Tetragonal MgGaAl from first principles

MgGaAl was modelled from MgZnAl (I4mm) by replacing Zn by Ga.

How was it computed?
r2SCAN: meta-GGA DFT (our DFT code), gave the structure
PBEsol: plane-wave DFT (our DFT code), relaxed for itself

Computing times, on virtual CPUs of a shared AMD EPYC server
Method | k-points | One run
r2SCAN (our DFT code) | 13×13×13 | 48 s on 1 CPU
PBEsol (our DFT code) | 13×13×13 | 25 s on 1 CPU
MS-B86bl (VASP) | 13×13×13 | not given
SCAN (VASP) | 13×13×13 | not given
HSE06 (our DFT code) | 11×11×11 | 32 s on 6 CPUs
HSE12s (our DFT code) | 11×11×11 | 54 s on 6 CPUs
One run is the wall time to compute the 3-atom cell from scratch, at fixed geometry with those k-points, plus any analysis of its bands, orbitals and charges, which differs between methods.

The plasma energy is the unscreened one, from the bands' slopes on the Fermi surface, which was sampled on a fine grid of its own, and not on the k-mesh. It is not the plasmon's energy, which is shifted by transitions between bands. Among metals that have been measured, Drude fits to optical data mostly come within 10% of such values for simple and noble metals. They are up to about 40% lower for transition metals and their compounds, and lower still for strongly correlated ones. The mean over directions is a root mean square. The resistivity is only the part that phonons cause in a perfect, ordered crystal, by the Boltzmann equation with harmonic phonons and no thermal expansion. In tests, half of 74 compounds measured 1.1 to 2 times r2SCAN's value, or 1.2 to 2.1 times PBEsol's, in part from their defects. A quarter measured more, carbides often several times as much, and a few about a third less than was computed. The mean over directions is the inverse of the mean conductivity, and is near a polycrystal's value.

Where are the atoms?
Tetragonal, I4mm (No. 107), with a = 3.010 Å, c = 11.968 Å
Mg 2a (0, 0, 0.9975)
Al 2a (0, 0, 0.3199)
Ga 2a (0, 0, 0.6692)

What is known of its stability?
At 0 K, r2SCAN finds an imaginary vibration in a supercell of 375 atoms, which may only come from too few k-points, though PBEsol finds no imaginary vibration in a supercell of 375 atoms.

What does the calculation predict?
Method | Formation energy (eV/atom) | Volume per atom (Å³) | Resistivity from phonons at 300 K (mean over directions), in μΩ cm | Drude plasma energy (mean over directions), in eV
r2SCAN | 0.007 | 18.07 | n/a | 9.84
PBEsol | −0.029 | 18.16 | 9.23 | 9.72

It has no band gap in r2SCAN, and the states at the Fermi level are mainly Ga p and Al p. It has none in HSE06 or HSE12s either.